Relaxed structures: CoGaB2O6

In CoGaB2O6, the spins of the Co atoms were started parallel, alternating in sign from one plane of Co to the next, or absent. Indices refer to the conventional cell of the ordered crystal (R-3). On the hexagonal axes of the simpler crystal in which Co and Ga aren't told apart, (0001) is of the type {0001} and (10-10) is of the type {10-10}. The atoms, the lattice and the sizes of the moments relaxed in each state.

CoGaB2O6 (R-3), spins alternating (0001) planes, relaxed in PBEsol (VASP):
{"group": "R-3", "cell": {"a": 4.516, "c": 13.896}, "sites": [["B", "6c", 0, 0, 0.2546], ["Co", "3a", 0, 0, 0], ["Ga", "3b", 0, 0, 0.5], ["O", "18f", 0.0088, 0.31, 0.7476]]}

CoGaB2O6 (started in R-3), spins alternating (10-10) planes, relaxed in PBEsol (VASP):
{"group": "P-1", "cell": {"a": 4.517, "b": 4.517, "c": 5.315, "alpha": 90.01, "beta": 115.13, "gamma": 120.0}, "sites": [["B", "2i", 0.4906, 0.7453, 0.2361], ["Co", "1a", 0, 0, 0], ["Ga", "1g", 0, 0.5, 0.5], ["O", "2i", 0.1938, 0.7562, 0.2427], ["O", "2i", 0.1948, 0.9513, 0.7571], ["O", "2i", 0.4865, 0.4376, 0.2431]]}

CoGaB2O6 (R-3), no spin, relaxed in PBEsol (VASP):
{"group": "R-3", "cell": {"a": 4.517, "c": 13.896}, "sites": [["B", "6c", 0, 0, 0.2546], ["Co", "3a", 0, 0, 0], ["Ga", "3b", 0, 0, 0.5], ["O", "18f", 0.0088, 0.31, 0.7476]]}
